Relaxed structures: Sn4Ge2Se3Te3

Biaxial strain was applied to Sn4Ge2Se3Te3 in the (001) plane. Positive strain is tensile. Indices refer to the conventional cell of the ordered crystal (P2/m). On the hexagonal axes of the simpler crystal in which Se and Te aren't told apart, (001) is of the type {0001}. The atoms and the rest of the lattice relaxed, so that the only stress is the imposed one.

Sn4Ge2Se3Te3 (P2/m), unstable to distortion according to a learned potential, relaxed in r2SCAN (VASP):
{"group": "P2/m", "cell": {"a": 7.385, "b": 4.284, "c": 10.556, "beta": 90.2}, "sites": [["Ge", "1c", 0, 0, 0.5], ["Ge", "1h", 0.5, 0.5, 0.5], ["Se", "1e", 0.5, 0.5, 0], ["Se", "2m", 0.3322, 0, 0.3551], ["Sn", "2m", 0.3496, 0, 0.832], ["Sn", "2n", 0.1835, 0.5, 0.1808], ["Te", "1a", 0, 0, 0], ["Te", "2n", 0.1668, 0.5, 0.6588]]}

Sn4Ge2Se3Te3 (P2/m), unstable to distortion according to a learned potential, relaxed in PBEsol (VASP):
{"group": "P2/m", "cell": {"a": 7.291, "b": 4.232, "c": 10.443, "beta": 90.19}, "sites": [["Ge", "1c", 0, 0, 0.5], ["Ge", "1h", 0.5, 0.5, 0.5], ["Se", "1e", 0.5, 0.5, 0], ["Se", "2m", 0.3323, 0, 0.3569], ["Sn", "2m", 0.3514, 0, 0.8313], ["Sn", "2n", 0.1848, 0.5, 0.1808], ["Te", "1a", 0, 0, 0], ["Te", "2n", 0.1666, 0.5, 0.6584]]}

Sn4Ge2Se3Te3 (P2/m), unstable to distortion according to a learned potential, relaxed in LDA (CP2K):
{"group": "P2/m", "cell": {"a": 7.248, "b": 4.207, "c": 10.361, "beta": 90.18}, "sites": [["Ge", "1c", 0, 0, 0.5], ["Ge", "1h", 0.5, 0.5, 0.5], ["Se", "1e", 0.5, 0.5, 0], ["Se", "2m", 0.3324, 0, 0.3559], ["Sn", "2m", 0.3511, 0, 0.8318], ["Sn", "2n", 0.1847, 0.5, 0.1804], ["Te", "1a", 0, 0, 0], ["Te", "2n", 0.1668, 0.5, 0.6594]]}

Sn4Ge2Se3Te3 (P2/m), -1% biaxial strain in the (001) plane, relaxed in r2SCAN (VASP):
{"group": "P2/m", "cell": {"a": 7.311, "b": 4.24, "c": 10.654, "beta": 90.22}, "sites": [["Ge", "1c", 0, 0, 0.5], ["Ge", "1h", 0.5, 0.5, 0.5], ["Se", "1e", 0.5, 0.5, 0], ["Se", "2m", 0.3319, 0, 0.356], ["Sn", "2m", 0.3498, 0, 0.8323], ["Sn", "2n", 0.1839, 0.5, 0.1812], ["Te", "1a", 0, 0, 0], ["Te", "2n", 0.1667, 0.5, 0.6589]]}

Sn4Ge2Se3Te3 (P2/m), -1% biaxial strain in the (001) plane, relaxed in PBEsol (VASP):
{"group": "P2/m", "cell": {"a": 7.218, "b": 4.19, "c": 10.546, "beta": 90.21}, "sites": [["Ge", "1c", 0, 0, 0.5], ["Ge", "1h", 0.5, 0.5, 0.5], ["Se", "1e", 0.5, 0.5, 0], ["Se", "2m", 0.3321, 0, 0.3576], ["Sn", "2m", 0.3516, 0, 0.8315], ["Sn", "2n", 0.1855, 0.5, 0.1811], ["Te", "1a", 0, 0, 0], ["Te", "2n", 0.1665, 0.5, 0.6586]]}

Sn4Ge2Se3Te3 (P2/m), -1% biaxial strain in the (001) plane, relaxed in LDA (CP2K):
{"group": "P2/m", "cell": {"a": 7.176, "b": 4.165, "c": 10.459, "beta": 90.2}, "sites": [["Ge", "1c", 0, 0, 0.5], ["Ge", "1h", 0.5, 0.5, 0.5], ["Se", "1e", 0.5, 0.5, 0], ["Se", "2m", 0.3322, 0, 0.3567], ["Sn", "2m", 0.3514, 0, 0.832], ["Sn", "2n", 0.1851, 0.5, 0.1806], ["Te", "1a", 0, 0, 0], ["Te", "2n", 0.1667, 0.5, 0.6595]]}

Sn4Ge2Se3Te3 (P2/m), -0.5% biaxial strain in the (001) plane, relaxed in r2SCAN (VASP):
{"group": "P2/m", "cell": {"a": 7.348, "b": 4.262, "c": 10.606, "beta": 90.21}, "sites": [["Ge", "1c", 0, 0, 0.5], ["Ge", "1h", 0.5, 0.5, 0.5], ["Se", "1e", 0.5, 0.5, 0], ["Se", "2m", 0.3321, 0, 0.3556], ["Sn", "2m", 0.3497, 0, 0.8321], ["Sn", "2n", 0.1837, 0.5, 0.181], ["Te", "1a", 0, 0, 0], ["Te", "2n", 0.1667, 0.5, 0.6589]]}

Sn4Ge2Se3Te3 (P2/m), -0.5% biaxial strain in the (001) plane, relaxed in PBEsol (VASP):
{"group": "P2/m", "cell": {"a": 7.255, "b": 4.211, "c": 10.494, "beta": 90.2}, "sites": [["Ge", "1c", 0, 0, 0.5], ["Ge", "1h", 0.5, 0.5, 0.5], ["Se", "1e", 0.5, 0.5, 0], ["Se", "2m", 0.3322, 0, 0.3572], ["Sn", "2m", 0.3515, 0, 0.8314], ["Sn", "2n", 0.1851, 0.5, 0.1809], ["Te", "1a", 0, 0, 0], ["Te", "2n", 0.1665, 0.5, 0.6585]]}

Sn4Ge2Se3Te3 (P2/m), -0.5% biaxial strain in the (001) plane, relaxed in LDA (CP2K):
{"group": "P2/m", "cell": {"a": 7.212, "b": 4.186, "c": 10.411, "beta": 90.19}, "sites": [["Ge", "1c", 0, 0, 0.5], ["Ge", "1h", 0.5, 0.5, 0.5], ["Se", "1e", 0.5, 0.5, 0], ["Se", "2m", 0.3323, 0, 0.3563], ["Sn", "2m", 0.3513, 0, 0.8319], ["Sn", "2n", 0.1849, 0.5, 0.1805], ["Te", "1a", 0, 0, 0], ["Te", "2n", 0.1667, 0.5, 0.6594]]}

Sn4Ge2Se3Te3 (P2/m), +0.5% biaxial strain in the (001) plane, relaxed in r2SCAN (VASP):
{"group": "P2/m", "cell": {"a": 7.422, "b": 4.305, "c": 10.508, "beta": 90.18}, "sites": [["Ge", "1c", 0, 0, 0.5], ["Ge", "1h", 0.5, 0.5, 0.5], ["Se", "1e", 0.5, 0.5, 0], ["Se", "2m", 0.3324, 0, 0.3547], ["Sn", "2m", 0.3495, 0, 0.8318], ["Sn", "2n", 0.1833, 0.5, 0.1806], ["Te", "1a", 0, 0, 0], ["Te", "2n", 0.1668, 0.5, 0.6587]]}

Sn4Ge2Se3Te3 (P2/m), +0.5% biaxial strain in the (001) plane, relaxed in PBEsol (VASP):
{"group": "P2/m", "cell": {"a": 7.328, "b": 4.253, "c": 10.391, "beta": 90.18}, "sites": [["Ge", "1c", 0, 0, 0.5], ["Ge", "1h", 0.5, 0.5, 0.5], ["Se", "1e", 0.5, 0.5, 0], ["Se", "2m", 0.3324, 0, 0.3565], ["Sn", "2m", 0.3513, 0, 0.8312], ["Sn", "2n", 0.1846, 0.5, 0.1806], ["Te", "1a", 0, 0, 0], ["Te", "2n", 0.1666, 0.5, 0.6584]]}

Sn4Ge2Se3Te3 (P2/m), +0.5% biaxial strain in the (001) plane, relaxed in LDA (CP2K):
{"group": "P2/m", "cell": {"a": 7.285, "b": 4.228, "c": 10.314, "beta": 90.17}, "sites": [["Ge", "1c", 0, 0, 0.5], ["Ge", "1h", 0.5, 0.5, 0.5], ["Se", "1e", 0.5, 0.5, 0], ["Se", "2m", 0.3326, 0, 0.3555], ["Sn", "2m", 0.351, 0, 0.8317], ["Sn", "2n", 0.1845, 0.5, 0.1802], ["Te", "1a", 0, 0, 0], ["Te", "2n", 0.1668, 0.5, 0.6593]]}

Sn4Ge2Se3Te3 (P2/m), +1% biaxial strain in the (001) plane, relaxed in r2SCAN (VASP):
{"group": "P2/m", "cell": {"a": 7.459, "b": 4.326, "c": 10.461, "beta": 90.17}, "sites": [["Ge", "1c", 0, 0, 0.5], ["Ge", "1h", 0.5, 0.5, 0.5], ["Se", "1e", 0.5, 0.5, 0], ["Se", "2m", 0.3326, 0, 0.3543], ["Sn", "2m", 0.3495, 0, 0.8316], ["Sn", "2n", 0.1832, 0.5, 0.1804], ["Te", "1a", 0, 0, 0], ["Te", "2n", 0.1668, 0.5, 0.6586]]}

Sn4Ge2Se3Te3 (P2/m), +1% biaxial strain in the (001) plane, relaxed in PBEsol (VASP):
{"group": "P2/m", "cell": {"a": 7.364, "b": 4.275, "c": 10.341, "beta": 90.17}, "sites": [["Ge", "1c", 0, 0, 0.5], ["Ge", "1h", 0.5, 0.5, 0.5], ["Se", "1e", 0.5, 0.5, 0], ["Se", "2m", 0.3325, 0, 0.3561], ["Sn", "2m", 0.3512, 0, 0.831], ["Sn", "2n", 0.1843, 0.5, 0.1804], ["Te", "1a", 0, 0, 0], ["Te", "2n", 0.1666, 0.5, 0.6583]]}

Sn4Ge2Se3Te3 (P2/m), +1% biaxial strain in the (001) plane, relaxed in LDA (CP2K):
{"group": "P2/m", "cell": {"a": 7.321, "b": 4.249, "c": 10.266, "beta": 90.16}, "sites": [["Ge", "1c", 0, 0, 0.5], ["Ge", "1h", 0.5, 0.5, 0.5], ["Se", "1e", 0.5, 0.5, 0], ["Se", "2m", 0.3328, 0, 0.3551], ["Sn", "2m", 0.3509, 0, 0.8316], ["Sn", "2n", 0.1843, 0.5, 0.1801], ["Te", "1a", 0, 0, 0], ["Te", "2n", 0.1669, 0.5, 0.6592]]}

Sn4Ge2Se3Te3 (P2/m), +1% biaxial strain in the (001) plane, other dimensions held, relaxed in r2SCAN (VASP):
{"group": "P2/m", "cell": {"a": 7.459, "b": 4.326, "c": 10.558, "beta": 90.2}, "sites": [["Ge", "1c", 0, 0, 0.5], ["Ge", "1h", 0.5, 0.5, 0.5], ["Se", "1e", 0.5, 0.5, 0], ["Se", "2m", 0.3324, 0, 0.3544], ["Sn", "2m", 0.3493, 0, 0.832], ["Sn", "2n", 0.1832, 0.5, 0.1806], ["Te", "1a", 0, 0, 0], ["Te", "2n", 0.1668, 0.5, 0.6587]]}

Sn4Ge2Se3Te3 (P2/m), +1% biaxial strain in the (001) plane, other dimensions held, relaxed in PBEsol (VASP):
{"group": "P2/m", "cell": {"a": 7.364, "b": 4.275, "c": 10.442, "beta": 90.19}, "sites": [["Ge", "1c", 0, 0, 0.5], ["Ge", "1h", 0.5, 0.5, 0.5], ["Se", "1e", 0.5, 0.5, 0], ["Se", "2m", 0.3324, 0, 0.3562], ["Sn", "2m", 0.351, 0, 0.8313], ["Sn", "2n", 0.1843, 0.5, 0.1806], ["Te", "1a", 0, 0, 0], ["Te", "2n", 0.1666, 0.5, 0.6583]]}

Sn4Ge2Se3Te3 (P2/m), +1% biaxial strain in the (001) plane, other dimensions held, relaxed in LDA (CP2K):
{"group": "P2/m", "cell": {"a": 7.321, "b": 4.249, "c": 10.362, "beta": 90.18}, "sites": [["Ge", "1c", 0, 0, 0.5], ["Ge", "1h", 0.5, 0.5, 0.5], ["Se", "1e", 0.5, 0.5, 0], ["Se", "2m", 0.3326, 0, 0.3552], ["Sn", "2m", 0.3508, 0, 0.8318], ["Sn", "2n", 0.1843, 0.5, 0.1802], ["Te", "1a", 0, 0, 0], ["Te", "2n", 0.1668, 0.5, 0.6592]]}
